Monoclinic FeNiSi2 from first principles

The starting structure is that of CoSi (P2_13), with Co replaced by equal parts of Fe and Ni in one ordered arrangement.

Structure relaxed by PBE in the program VASP. Relaxed separately: the machine-learned potential PET-OMat-S.

Computing times, on virtual CPUs of a shared server
Method | k-points | One run
PBE (VASP) | 6×6×6 | 2.9 min on 1 CPU
PET-OMat-S | n/a | under 1 s on 1 CPU
One run is the wall time to compute the 8-atom cell from scratch, at fixed geometry with those k-points, plus any analysis of its bands, orbitals and charges, which differs between methods.

The properties listed below are for a state with no moment on Fe or Ni.

Method | Formation energy (eV/atom) | Volume per atom (Å³) | Bulk modulus (GPa) | Highest TO phonon at Γ (cm⁻¹)
PBE | −0.535 | 11.11 | 208 | 441
PET-OMat-S | −0.527 | 11.04 | 206 | 446

It has no band gap in PBE.

At 0 K, PBE finds no imaginary vibration at the zone centre.

The crystal is monoclinic (P21). Its primitive cell in extended XYZ format, in Å:
8
Lattice="4.461 0 0.0229 0 4.4749 0 0.0229 0 4.4539" pbc="T T T"
Si 0.471 3.755 2.904
Si 1.859 2.936 0.712
Si 4.013 1.518 1.573
Si 2.625 0.699 3.765
Fe 1.719 0.66 1.575
Fe 2.765 2.897 2.902
Ni 0.467 1.598 3.825
Ni 4.017 3.836 0.652